Relaxed structures: B3N2P

A uniaxial stress strained B3N2P along [100]. Positive strain is tensile. Indices refer to the conventional cell of the ordered crystal (I-4m2). The atoms and the rest of the lattice relaxed, so that the only stress is the imposed one.

B3N2P (I-4m2), relaxed in AM05 (Quantum ESPRESSO):
{"group": "I-4m2", "cell": {"a": 2.77, "c": 11.857}, "sites": [["B", "2b", 0, 0, 0.5], ["B", "4e", 0, 0, 0.1447], ["N", "4f", 0, 0.5, 0.5723], ["P", "2c", 0, 0.5, 0.25]]}

B3N2P (I-4m2), relaxed in LDA (CP2K):
{"group": "I-4m2", "cell": {"a": 2.754, "c": 11.78}, "sites": [["B", "2b", 0, 0, 0.5], ["B", "4e", 0, 0, 0.1451], ["N", "4f", 0, 0.5, 0.5724], ["P", "2c", 0, 0.5, 0.25]]}

B3N2P (I-4m2), +1.5% uniaxial strain along [100], relaxed in PBEsol (VASP):
{"group": "Imm2", "cell": {"a": 2.772, "b": 2.814, "c": 11.817}, "sites": [["B", "2a", 0, 0, 0.1446], ["B", "2a", 0, 0, 0.5001], ["B", "2a", 0, 0, 0.855], ["N", "2b", 0, 0.5, 0.0721], ["N", "2b", 0, 0.5, 0.4279], ["P", "2b", 0, 0.5, 0.7502]]}

B3N2P (I-4m2), +1.5% uniaxial strain along [100], relaxed in AM05 (Quantum ESPRESSO):
{"group": "Imm2", "cell": {"a": 2.769, "b": 2.812, "c": 11.814}, "sites": [["B", "2a", 0, 0, 0.1446], ["B", "2a", 0, 0, 0.5002], ["B", "2a", 0, 0, 0.855], ["N", "2b", 0, 0.5, 0.0722], ["N", "2b", 0, 0.5, 0.4278], ["P", "2b", 0, 0.5, 0.7502]]}

B3N2P (I-4m2), +3% uniaxial strain along [100], relaxed in PBEsol (VASP):
{"group": "Imm2", "cell": {"a": 2.77, "b": 2.856, "c": 11.773}, "sites": [["B", "2a", 0, 0, 0.1445], ["B", "2a", 0, 0, 0.5003], ["B", "2a", 0, 0, 0.8547], ["N", "2b", 0, 0.5, 0.0721], ["N", "2b", 0, 0.5, 0.428], ["P", "2b", 0, 0.5, 0.7504]]}

B3N2P (I-4m2), +3% uniaxial strain along [100], relaxed in AM05 (Quantum ESPRESSO):
{"group": "Imm2", "cell": {"a": 2.768, "b": 2.853, "c": 11.771}, "sites": [["B", "2a", 0, 0, 0.1445], ["B", "2a", 0, 0, 0.5003], ["B", "2a", 0, 0, 0.8547], ["N", "2b", 0, 0.5, 0.0721], ["N", "2b", 0, 0.5, 0.4279], ["P", "2b", 0, 0.5, 0.7504]]}

B3N2P (I-4m2), +4.5% uniaxial strain along [100], relaxed in PBEsol (VASP):
{"group": "Imm2", "cell": {"a": 2.769, "b": 2.898, "c": 11.73}, "sites": [["B", "2a", 0, 0, 0.1444], ["B", "2a", 0, 0, 0.5005], ["B", "2a", 0, 0, 0.8545], ["N", "2b", 0, 0.5, 0.072], ["N", "2b", 0, 0.5, 0.428], ["P", "2b", 0, 0.5, 0.7506]]}

B3N2P (I-4m2), +4.5% uniaxial strain along [100], relaxed in AM05 (Quantum ESPRESSO):
{"group": "Imm2", "cell": {"a": 2.767, "b": 2.895, "c": 11.729}, "sites": [["B", "2b", 0, 0.5, 0.1444], ["B", "2b", 0, 0.5, 0.5005], ["B", "2b", 0, 0.5, 0.8545], ["N", "2a", 0, 0, 0.072], ["N", "2a", 0, 0, 0.4279], ["P", "2a", 0, 0, 0.7506]]}

B3N2P (I-4m2), +4.5% uniaxial strain along [100], relaxed in LDA (CP2K):
{"group": "Imm2", "cell": {"a": 2.75, "b": 2.878, "c": 11.657}, "sites": [["B", "2a", 0, 0, 0.1448], ["B", "2a", 0, 0, 0.5005], ["B", "2a", 0, 0, 0.8542], ["N", "2b", 0, 0.5, 0.0722], ["N", "2b", 0, 0.5, 0.4278], ["P", "2b", 0, 0.5, 0.7505]]}

B3N2P (I-4m2), +4.5% uniaxial strain along [100], other dimensions held, relaxed in PBEsol (VASP):
{"group": "Imm2", "cell": {"a": 2.773, "b": 2.898, "c": 11.86}, "sites": [["B", "2b", 0, 0.5, 0.1447], ["B", "2b", 0, 0.5, 0.5005], ["B", "2b", 0, 0.5, 0.8544], ["N", "2a", 0, 0, 0.072], ["N", "2a", 0, 0, 0.4278], ["P", "2a", 0, 0, 0.7505]]}

B3N2P (I-4m2), +4.5% uniaxial strain along [100], other dimensions held, relaxed in AM05 (Quantum ESPRESSO):
{"group": "Imm2", "cell": {"a": 2.77, "b": 2.895, "c": 11.857}, "sites": [["B", "2a", 0, 0, 0.1447], ["B", "2a", 0, 0, 0.5006], ["B", "2a", 0, 0, 0.8543], ["N", "2b", 0, 0.5, 0.0721], ["N", "2b", 0, 0.5, 0.4277], ["P", "2b", 0, 0.5, 0.7506]]}
